Relaxed structures: Nb2CN

In Nb2CN, every Nb atom was replaced by Ti or Ta. Each began in the structure of Nb2CN, and the atoms and the lattice relaxed within its symmetry.

Nb2CN (P-3m1), relaxed in rSCAN (VASP):
{"group": "P-3m1", "cell": {"a": 3.032, "c": 16.4}, "sites": [["C", "1a", 0, 0, 0], ["C", "2c", 0, 0, 0.1679], ["N", "1b", 0, 0, 0.5], ["N", "2c", 0, 0, 0.3345], ["Nb", "2d", "1/3", "2/3", 0.0829], ["Nb", "2d", "1/3", "2/3", 0.4157], ["Nb", "2d", "1/3", "2/3", 0.7542]]}

Nb2CN (P-3m1), relaxed in LDA (SIESTA):
{"group": "P-3m1", "cell": {"a": 3.01, "c": 16.231}, "sites": [["C", "1a", 0, 0, 0], ["C", "2c", 0, 0, 0.168], ["N", "1b", 0, 0, 0.5], ["N", "2c", 0, 0, 0.3348], ["Nb", "2d", "1/3", "2/3", 0.0831], ["Nb", "2d", "1/3", "2/3", 0.4159], ["Nb", "2d", "1/3", "2/3", 0.7533]]}

Ti2CN (P-3m1), relaxed in r2SCAN (VASP):
{"group": "P-3m1", "cell": {"a": 2.992, "c": 15.331}, "sites": [["C", "1a", 0, 0, 0], ["C", "2c", 0, 0, 0.1675], ["N", "1b", 0, 0, 0.5], ["N", "2c", 0, 0, 0.3358], ["Ti", "2d", "1/3", "2/3", 0.0818], ["Ti", "2d", "1/3", "2/3", 0.4165], ["Ti", "2d", "1/3", "2/3", 0.7543]]}

Ti2CN (P-3m1), relaxed in PBEsol (VASP):
{"group": "P-3m1", "cell": {"a": 2.979, "c": 15.076}, "sites": [["C", "1a", 0, 0, 0], ["C", "2c", 0, 0, 0.1663], ["N", "1b", 0, 0, 0.5], ["N", "2c", 0, 0, 0.3347], ["Ti", "2d", "1/3", "2/3", 0.0821], ["Ti", "2d", "1/3", "2/3", 0.4156], ["Ti", "2d", "1/3", "2/3", 0.7538]]}

Ti2CN (P-3m1), relaxed in LDA (SIESTA):
{"group": "P-3m1", "cell": {"a": 2.964, "c": 14.983}, "sites": [["C", "1a", 0, 0, 0], ["C", "2c", 0, 0, 0.166], ["N", "1b", 0, 0, 0.5], ["N", "2c", 0, 0, 0.3343], ["Ti", "2d", "1/3", "2/3", 0.0821], ["Ti", "2d", "1/3", "2/3", 0.4152], ["Ti", "2d", "1/3", "2/3", 0.7537]]}

Ta2CN (P-3m1), relaxed in r2SCAN (VASP):
{"group": "P-3m1", "cell": {"a": 3.024, "c": 16.513}, "sites": [["C", "1a", 0, 0, 0], ["C", "2c", 0, 0, 0.1674], ["N", "1b", 0, 0, 0.5], ["N", "2c", 0, 0, 0.3339], ["Ta", "2d", "1/3", "2/3", 0.0826], ["Ta", "2d", "1/3", "2/3", 0.4154], ["Ta", "2d", "1/3", "2/3", 0.7553]]}

Ta2CN (P-3m1), relaxed in PBEsol (VASP):
{"group": "P-3m1", "cell": {"a": 3.013, "c": 16.355}, "sites": [["C", "1a", 0, 0, 0], ["C", "2c", 0, 0, 0.1676], ["N", "1b", 0, 0, 0.5], ["N", "2c", 0, 0, 0.3344], ["Ta", "2d", "1/3", "2/3", 0.0828], ["Ta", "2d", "1/3", "2/3", 0.4157], ["Ta", "2d", "1/3", "2/3", 0.7544]]}

Ta2CN (P-3m1), relaxed in rSCAN (VASP):
{"group": "P-3m1", "cell": {"a": 3.021, "c": 16.481}, "sites": [["C", "1a", 0, 0, 0], ["C", "2c", 0, 0, 0.1673], ["N", "1b", 0, 0, 0.5], ["N", "2c", 0, 0, 0.3339], ["Ta", "2d", "1/3", "2/3", 0.0827], ["Ta", "2d", "1/3", "2/3", 0.4154], ["Ta", "2d", "1/3", "2/3", 0.7553]]}

Ta2CN (P-3m1), relaxed in LDA (SIESTA):
{"group": "P-3m1", "cell": {"a": 2.992, "c": 16.255}, "sites": [["C", "1a", 0, 0, 0], ["C", "2c", 0, 0, 0.1675], ["N", "1b", 0, 0, 0.5], ["N", "2c", 0, 0, 0.3342], ["Ta", "2d", "1/3", "2/3", 0.0829], ["Ta", "2d", "1/3", "2/3", 0.4156], ["Ta", "2d", "1/3", "2/3", 0.7544]]}
